Computed properties of SrPtSb2O6 (R3)

SrPtSb2O6 was derived from SrPdBi2O6 (R3) by replacing Bi by Sb, then replacing Pd by Pt.

Structure relaxed by PBEsol in the program VASP. Also run on that structure: the hybrid HSE06 (VASP) and the hybrid r2SCANh (VASP).

Computing times, on virtual CPUs of a shared Intel Xeon server
Method | k-points | One run
PBEsol (VASP) | 5×5×5 | 1.9 min on 1 CPU
r2SCAN (VASP) | 5×5×5 | 3 min on 4 CPUs
r2SCANh (VASP) | 3×3×3 | 3.2 min on 6 CPUs
HSE06 (VASP) | 3×3×3 | 5.2 min on 6 CPUs
One run is the wall time to compute the 10-atom cell from scratch, at fixed geometry with those k-points, plus any analysis of its bands, orbitals and charges, which differs between methods. Semilocal runs correct the energies, forces and stresses of HSE06 (VASP) for a coarse k-mesh, and a single run's time leaves them out.

The r2SCANh k-mesh misses a band edge, which was reached by a step of 0.30 eV along the PBEsol bands. Spin-orbit coupling is left out of the properties listed below, though the crystal holds Pt and Sb. r2SCANh is a global hybrid on r2SCAN. The HSE06 k-mesh is coarse, which can put its gap about 0.05 eV off.

data_SrPtSb2O6
_symmetry_space_group_name_H-M 'R3'
_symmetry_Int_Tables_number 146
_cell_length_a 5.927
_cell_length_b 5.927
_cell_length_c 14.955
_cell_angle_alpha 90
_cell_angle_beta 90
_cell_angle_gamma 120
loop_
_atom_site_label
_atom_site_fract_x
_atom_site_fract_y
_atom_site_fract_z
O1 0.0742 0.6384 0.279
O2 0.0752 0.3195 0.1223
Sr1 0 0 0.9959
Pt1 0 0 0.5232
Sb1 0 0 0.2066
Sb2 0 0 0.7158

Sr has 6 O at 2.30 to 2.55 Å; Sb has 3 O at 2.13 Å; Pt has 6 O at 1.98 to 2.11 Å.

r2SCAN in the program VASP and the machine-learned potential PET-OMat-S relax the crystal into a higher symmetry, or very nearly so.

Method | Band gap (eV) | Formation energy (eV/atom) | Volume per atom (Å³) | Harmonic-mean electron mass (m_e)
PBEsol | 1.22 | −1.350 | 15.17 | 0.909
HSE06 | 2.52 | n/a | n/a | 0.836
r2SCANh | 2.31 | n/a | n/a | n/a

In PBEsol the gap is direct; the valence edge is mainly O p and Pt d. SOGGA11 in the program VASP has no result, as its relaxation didn't settle in 14 steps.